MnNiIrPt (Pmmm)

MnNiIrPt was modelled from VFeIrPt (Pmmm) by replacing Fe by Ni, then replacing V by Mn.

The geometry is from r2SCAN (500 eV cutoff) under symmetry constraints. Values from the hybrid HSE06 and PBEsol follow a separate relaxation.

Computing times, on virtual CPUs of a shared AMD EPYC server
Method | k-points | One run
r2SCAN | 10×9×9 | 73 s on 1 CPU
PBEsol | 10×9×9 | 50 s on 1 CPU
r2SCAN+rVV10 | 10×9×9 | 42 s on 1 CPU
HSE06 | 8×7×7 | 51 s on 4 CPUs
PBEsol+DMFT (w2dynamics) | 14×12×12 | not given
One run is the wall time to compute the 4-atom cell from scratch, at fixed geometry with those k-points, plus any analysis of its bands, orbitals and charges, which differs between methods. DMFT's k-points and times are for primitive cells, which can have fewer atoms, and one run covers its bands and all the iterations of its loop.

r2SCAN tends to overstate a metal's moments. The formation energy's elemental references include antiferromagnetic fcc Mn. HSE06 tends to make a metal's bands too wide and its moments too large, so a GGA is often nearer to measurement. The density of states is a broadened average over interpolated bands, and can be 20% or more from the value at the Fermi level itself. Bulk MnNiIrPt was computed with parallel spins. At its relaxed geometry under PBEsol, the lower of two antiparallel starts ends within 15 meV per magnetic atom, so the true order is left open. That test may not hold for r2SCAN, which finds much larger moments.

Property | r2SCAN | HSE06 | PBEsol
Formation energy (eV/atom) | −0.288 | n/a | −0.158
Spin moment per atom (μB) | 1.13 | 1.51 | 0.89
Volume per atom (Å³) | 13.36 | n/a | 12.91
Bulk modulus (GPa) | n/a | n/a | 263
Density of states at E_F (states/eV per atom) | 0.90 | 0.47 | 1.04

It has no band gap in r2SCAN. It has none in HSE06 either. The machine-learned potential PET-OMat-S disagrees on the bulk modulus, giving 191 GPa. The hybrid HISS in a DFT program has no result, as it relaxes the crystal to another structure. Dynamical mean-field theory (PBEsol+DMFT in w2dynamics; U = 6 eV and J = 0.76 eV on Mn d; U = 8.5 eV and J = 0.93 eV on Ni d) describes the paramagnet at 600 K. Such results depend on U and J. The paramagnet is a bad metal, in which d electrons of Mn scatter too strongly to form quasiparticles, so it has no mass enhancement. It has unscreened d moments of up to 3.4 μB.

At 0 K, r2SCAN finds no imaginary vibration at the zone centre.

data_MnNiIrPt
_symmetry_space_group_name_H-M 'Pmmm'
_symmetry_Int_Tables_number 47
_cell_length_a 3.63
_cell_length_b 3.815
_cell_length_c 3.86
_cell_angle_alpha 90
_cell_angle_beta 90
_cell_angle_gamma 90
loop_
_atom_site_label
_atom_site_fract_x
_atom_site_fract_y
_atom_site_fract_z
Mn1 0 0 0
Ni1 0 0.5 0.5
Ir1 0.5 0.5 0
Pt1 0.5 0 0.5